Relaxed structures: HfRh2Ga

In HfRh2Ga, every Hf atom was replaced by Ti, Zr or Ta. Each began in the structure of HfRh2Ga, and the atoms and the lattice relaxed within its symmetry.

HfRh2Ga (I4/mmm), relaxed in mBEEF (VASP):
{"group": "I4/mmm", "cell": {"a": 4.184, "c": 6.834}, "sites": [["Ga", "2b", 0, 0, 0.5], ["Hf", "2a", 0, 0, 0], ["Rh", "4d", 0, 0.5, 0.25]]}

HfRh2Ga (I4/mmm), relaxed in LAK (VASP):
{"group": "I4/mmm", "cell": {"a": 4.27, "c": 6.98}, "sites": [["Ga", "2b", 0, 0, 0.5], ["Hf", "2a", 0, 0, 0], ["Rh", "4d", 0, 0.5, 0.25]]}

HfRh2Ga (I4/mmm), relaxed in HISS (our DFT code):
{"group": "I4/mmm", "cell": {"a": 4.202, "c": 6.842}, "sites": [["Ga", "2b", 0, 0, 0.5], ["Hf", "2a", 0, 0, 0], ["Rh", "4d", 0, 0.5, 0.25]]}

HfRh2Ga (I4/mmm), relaxed in vdW-DF-C09 (SIESTA):
{"group": "I4/mmm", "cell": {"a": 4.201, "c": 6.912}, "sites": [["Ga", "2b", 0, 0, 0.5], ["Hf", "2a", 0, 0, 0], ["Rh", "4d", 0, 0.5, 0.25]]}

TiRh2Ga (I4/mmm), relaxed in PBEsol (our DFT code):
{"group": "I4/mmm", "cell": {"a": 4.064, "c": 6.701}, "sites": [["Ga", "2b", 0, 0, 0.5], ["Rh", "4d", 0, 0.5, 0.25], ["Ti", "2a", 0, 0, 0]]}

TiRh2Ga (I4/mmm), relaxed in mBEEF (VASP):
{"group": "I4/mmm", "cell": {"a": 4.078, "c": 6.689}, "sites": [["Ga", "2b", 0, 0, 0.5], ["Rh", "4d", 0, 0.5, 0.25], ["Ti", "2a", 0, 0, 0]]}

TiRh2Ga (I4/mmm), relaxed in LAK (VASP):
{"group": "I4/mmm", "cell": {"a": 4.16, "c": 6.771}, "sites": [["Ga", "2b", 0, 0, 0.5], ["Rh", "4d", 0, 0.5, 0.25], ["Ti", "2a", 0, 0, 0]]}

TiRh2Ga (I4/mmm), relaxed in HSE06 (our DFT code):
{"group": "I4/mmm", "cell": {"a": 4.089, "c": 6.659}, "sites": [["Ga", "2b", 0, 0, 0.5], ["Rh", "4d", 0, 0.5, 0.25], ["Ti", "2a", 0, 0, 0]]}

TiRh2Ga (I4/mmm), relaxed in HISS (our DFT code):
{"group": "I4/mmm", "cell": {"a": 4.081, "c": 6.608}, "sites": [["Ga", "2b", 0, 0, 0.5], ["Rh", "4d", 0, 0.5, 0.25], ["Ti", "2a", 0, 0, 0]]}

TiRh2Ga (I4/mmm), relaxed in vdW-DF-C09 (SIESTA):
{"group": "I4/mmm", "cell": {"a": 4.082, "c": 6.719}, "sites": [["Ga", "2b", 0, 0, 0.5], ["Rh", "4d", 0, 0.5, 0.25], ["Ti", "2a", 0, 0, 0]]}

ZrRh2Ga (I4/mmm), relaxed in PBEsol (our DFT code) (doubtful: two programs disagree under PBEsol):
{"group": "I4/mmm", "cell": {"a": 4.19, "c": 6.947}, "sites": [["Ga", "2b", 0, 0, 0.5], ["Rh", "4d", 0, 0.5, 0.25], ["Zr", "2a", 0, 0, 0]]}

ZrRh2Ga (I4/mmm), relaxed in mBEEF (VASP):
{"group": "I4/mmm", "cell": {"a": 4.208, "c": 6.909}, "sites": [["Ga", "2b", 0, 0, 0.5], ["Rh", "4d", 0, 0.5, 0.25], ["Zr", "2a", 0, 0, 0]]}

ZrRh2Ga (I4/mmm), relaxed in LAK (VASP):
{"group": "I4/mmm", "cell": {"a": 4.295, "c": 7.049}, "sites": [["Ga", "2b", 0, 0, 0.5], ["Rh", "4d", 0, 0.5, 0.25], ["Zr", "2a", 0, 0, 0]]}

ZrRh2Ga (I4/mmm), relaxed in HSE06 (our DFT code):
{"group": "I4/mmm", "cell": {"a": 4.22, "c": 6.915}, "sites": [["Ga", "2b", 0, 0, 0.5], ["Rh", "4d", 0, 0.5, 0.25], ["Zr", "2a", 0, 0, 0]]}

ZrRh2Ga (I4/mmm), relaxed in HISS (our DFT code):
{"group": "I4/mmm", "cell": {"a": 4.214, "c": 6.874}, "sites": [["Ga", "2b", 0, 0, 0.5], ["Rh", "4d", 0, 0.5, 0.25], ["Zr", "2a", 0, 0, 0]]}

ZrRh2Ga (I4/mmm), relaxed in vdW-DF-C09 (SIESTA):
{"group": "I4/mmm", "cell": {"a": 4.207, "c": 6.973}, "sites": [["Ga", "2b", 0, 0, 0.5], ["Rh", "4d", 0, 0.5, 0.25], ["Zr", "2a", 0, 0, 0]]}

TaRh2Ga (I4/mmm), held on the lattice of HfRh2Ga, relaxed in r2SCAN (our DFT code):
{"group": "I4/mmm", "cell": {"a": 4.209, "c": 6.899}, "sites": [["Ga", "2b", 0, 0, 0.5], ["Rh", "4d", 0, 0.5, 0.25], ["Ta", "2a", 0, 0, 0]]}
